NiSe6IBr (P1)

This crystal was built from PdSe6Br2 (P-1) by replacing Pd by Ni, then replacing 50% of the Br by I in an ordered pattern.

We optimised the atoms and lattice with plane-wave r2SCAN+rVV10 in our DFT code. We then ran the hybrid HSE06 (VASP) on the result. For comparison we relaxed it with rVV10 (our DFT code).

Computing times, on virtual CPUs of a shared AMD EPYC server
Method | k-points | One run
r2SCAN+rVV10 (our DFT code) | 6×4×4 | 96 s on 2 CPUs
r2SCAN+rVV10 (VASP) | 6×4×4 | not given
rVV10 (our DFT code) | 6×4×4 | 2 min on 1 CPU
SCAN (VASP) | 6×4×4 | not given
MS1 (VASP) | 6×4×4 | not given
HSE06 (VASP) | 4×2×2 | not given
PBE0 (our DFT code) | 4×2×2 | 2.2 min on 1 CPU
One run is the wall time to compute the 9-atom cell from scratch, at fixed geometry with those k-points, plus any analysis of its bands, orbitals and charges, which differs between methods.

The properties listed below are for a state with no moment on Ni. Spin-orbit coupling is left out of the properties listed below, though the crystal holds I. The formation energy's elemental references include the Br2 molecule and the I2 molecule.

The crystal is triclinic (P1). Its primitive cell in extended XYZ format, in Å:
9
Lattice="4.3726 -0.0031 0.0141 1.2287 7.5122 0.111 0.5144 3.3149 7.4248" pbc="T T T"
Se 1.326 6.402 5.644
Se 4.774 4.432 1.904
Se 1.666 6.492 2.114
Se 4.426 4.344 5.437
Se 1.309 3.257 3.676
Se 4.789 7.585 3.868
I 3.288 9.143 6.615
Br 2.921 1.628 0.929
Ni 4.336 0.01 0.026

Property | r2SCAN+rVV10 | HSE06 | rVV10
Band gap (eV) | 0.65 | 1.69 | 0.33
Formation energy (eV/atom) | −0.189 | n/a | −0.164
Volume per atom (Å³) | 26.92 | n/a | 27.55
Bulk modulus (GPa) | n/a | n/a | 22
Harmonic-mean electron mass (m_e) | n/a | n/a | 0.831

In r2SCAN+rVV10 the gap is nearly direct; the conduction edge is mainly Se p and Ni d. Local-orbital vdW-DF in the program SIESTA disagrees on the harmonic-mean electron mass, giving 1.268 m_e. PBE0 typically makes a semiconductor's gap 0.5 eV too wide. The hybrid PBE0 in our DFT code disagrees on the band gap, giving 2.38 eV.

At 0 K, r2SCAN+rVV10 finds no imaginary vibration at the zone centre.